Relaxed structures: Sr3Au2Sn

Films of Sr3Au2Sn with (110) faces were cut to different thicknesses. Each has the bulk's composition, and bare surfaces. Indices refer to the conventional cell of the ordered crystal (P4/mmm). The in-plane lattice was held at the bulk's, and all atoms relaxed.

The (110) surface of Sr3Au2Sn (P4/mmm), 5.4 Å film, relaxed in PBEsol:
12
Lattice="11.7517 0 0 0 5.3571 0 0 0 15.679" pbc="T T F"
Sr 3.74 2.679 6.346
Sr 8.012 2.679 6.346
Sr 0 2.679 6.41
Sn 5.876 0 6.834
Au 1.876 0 6.899
Au 9.876 0 6.899
Au 1.876 2.679 8.78
Sn 5.876 2.679 8.845
Au 9.876 2.679 8.78
Sr 0 0 9.269
Sr 3.74 0 9.333
Sr 8.012 0 9.333

The (110) surface of Sr3Au2Sn (P4/mmm), 5.4 Å film, relaxed in r2SCAN:
12
Lattice="11.8952 0 0 0 5.4361 0 0 0 15.679" pbc="T T F"
Sr 0 2.718 6.412
Sr 3.789 2.718 6.364
Sr 8.106 2.718 6.364
Au 1.871 0 6.848
Sn 5.948 0 6.803
Au 10.024 0 6.848
Au 1.871 2.718 8.831
Au 10.024 2.718 8.831
Sn 5.948 2.718 8.876
Sr 0 0 9.267
Sr 3.789 0 9.315
Sr 8.106 0 9.315

The (110) surface of Sr3Au2Sn (P4/mmm), 8.0 Å film, relaxed in PBEsol:
18
Lattice="11.7517 0 0 0 5.3571 0 0 0 18.358" pbc="T T F"
Sr 3.821 2.679 6.409
Sr 7.931 2.679 6.409
Sn 5.876 0 6.613
Sr 0 2.679 6.564
Au 1.883 0 6.724
Au 9.869 0 6.724
Sr 0 0 9.179
Sr 3.716 0 9.179
Sr 8.035 0 9.179
Au 1.891 2.679 9.179
Sn 5.876 2.679 9.179
Au 9.86 2.679 9.179
Au 1.883 0 11.634
Au 9.869 0 11.634
Sn 5.876 0 11.745
Sr 0 2.679 11.794
Sr 3.821 2.679 11.949
Sr 7.931 2.679 11.949

The (110) surface of Sr3Au2Sn (P4/mmm), 8.0 Å film, relaxed in r2SCAN:
18
Lattice="11.8952 0 0 0 5.4361 0 0 0 18.358" pbc="T T F"
Sr 3.888 2.718 6.381
Sr 8.007 2.718 6.381
Sn 5.948 0 6.531
Sr 0 2.718 6.535
Au 1.895 0 6.69
Au 10.001 0 6.69
Sr 0 0 9.179
Sr 3.782 0 9.179
Sr 8.113 0 9.179
Au 1.903 2.718 9.179
Sn 5.948 2.718 9.179
Au 9.992 2.718 9.179
Au 1.895 0 11.668
Au 10.001 0 11.668
Sn 5.948 0 11.827
Sr 0 2.718 11.823
Sr 3.888 2.718 11.977
Sr 8.007 2.718 11.977

The (110) surface of Sr3Au2Sn (P4/mmm), 10.7 Å film, relaxed in PBEsol:
24
Lattice="11.7517 0 0 0 5.3571 0 0 0 21.0371" pbc="T T F"
Sr 0 2.679 6.425
Sr 3.812 2.679 6.414
Sr 7.94 2.679 6.414
Sn 5.876 0 6.722
Au 1.874 0 6.792
Au 9.877 0 6.792
Au 1.856 2.679 8.972
Au 9.895 2.679 8.972
Sr 0 0 9.244
Sn 5.876 2.679 9.16
Sr 3.694 0 9.253
Sr 8.057 0 9.253
Sr 0 2.679 11.794
Sr 3.694 2.679 11.784
Sr 8.057 2.679 11.784
Sn 5.876 0 11.877
Au 1.856 0 12.065
Au 9.895 0 12.065
Au 1.874 2.679 14.245
Au 9.877 2.679 14.245
Sn 5.876 2.679 14.315
Sr 0 0 14.612
Sr 3.812 0 14.623
Sr 7.94 0 14.623

The (110) surface of Sr3Au2Sn (P4/mmm), 10.7 Å film, relaxed in r2SCAN:
24
Lattice="11.8952 0 0 0 5.4361 0 0 0 21.0371" pbc="T T F"
Sr 0 2.718 6.419
Sr 3.897 2.718 6.367
Sr 7.998 2.718 6.367
Sn 5.948 0 6.54
Au 1.881 0 6.723
Au 10.014 0 6.723
Au 1.887 2.718 9.008
Au 10.008 2.718 9.008
Sr 0 0 9.219
Sr 3.779 0 9.19
Sr 8.117 0 9.19
Sn 5.948 2.718 9.189
Sn 5.948 0 11.848
Sr 0 2.718 11.818
Sr 3.779 2.718 11.847
Sr 8.117 2.718 11.847
Au 1.887 0 12.029
Au 10.008 0 12.029
Au 1.881 2.718 14.314
Au 10.014 2.718 14.314
Sn 5.948 2.718 14.497
Sr 0 0 14.618
Sr 3.897 0 14.67
Sr 7.998 0 14.67
